Sr2Ni3O8 (C2/m)

Sr2Ni3O8 was built from Ca2Ni3O8 (C2/m) by replacing Ca by Mg, then replacing Mg by Sr.

We optimised the atoms and lattice with plane-wave HSE06 in VASP, keeping the symmetry. For comparison we relaxed it with r2SCAN (VASP), the machine-learned potential PET-OMat-S+D3(BJ) and PBEsol (VASP).

Computing times, on virtual CPUs of a shared AMD EPYC server
Method | k-points | One run
HSE06 (VASP) | 3×3×3 | 16 min on 16 CPUs
PBEsol (VASP) | 6×6×6 | 2.2 min on 6 CPUs
r2SCAN (VASP) | 6×6×6 | 3.6 min on 16 CPUs
PET-OMat-S+D3(BJ) | n/a | under 1 s on 1 CPU
One run is the wall time to compute the 13-atom cell from scratch, at fixed geometry with those k-points, plus any analysis of its bands, orbitals and charges, which differs between methods. Semilocal runs correct the energies, forces and stresses of HSE06 (VASP) for a coarse k-mesh, and a single run's time leaves them out.

The properties listed below are for a state with no moment on Ni. The HSE06 k-mesh is coarse, which can put its gap about 0.05 eV off.

Band gap (eV): HSE06 gives 2.26, r2SCAN gives 0.78, PBEsol gives 0.44
Formation energy (eV/atom): HSE06 gives −1.448, r2SCAN gives −1.646, PBEsol gives −1.493
Volume per atom (Å³): HSE06 gives 11.96, r2SCAN gives 12.09, PET-OMat-S+D3(BJ) gives 12.10, PBEsol gives 11.98
Bulk modulus (GPa): PET-OMat-S+D3(BJ) gives 107
Harmonic-mean electron mass (m_e): r2SCAN gives 2.271, PBEsol gives 2.393

In HSE06 the gap is indirect.

At 0 K, PET-OMat-S+D3(BJ) finds no imaginary vibration in a supercell of 26 atoms.

{"space_group": "C2/m (No. 12)", "abc_angstrom": [11.507, 5.785, 4.941], "angles": [90, 109.05, 90], "sites": [["O", "4i", 0.0883, 0, 0.3939], ["O", "4i", 0.4053, 0, 0.5311], ["O", "8j", 0.409, 0.2796, 0.1167], ["Sr", "4i", 0.7224, 0, 0.1745], ["Ni", "2a", 0, 0, 0], ["Ni", "4h", 0, 0.2515, 0.5]]}

Sr has 6 O at 2.36 to 2.59 Å; Ni has 6 O at 1.84 to 1.94 Å.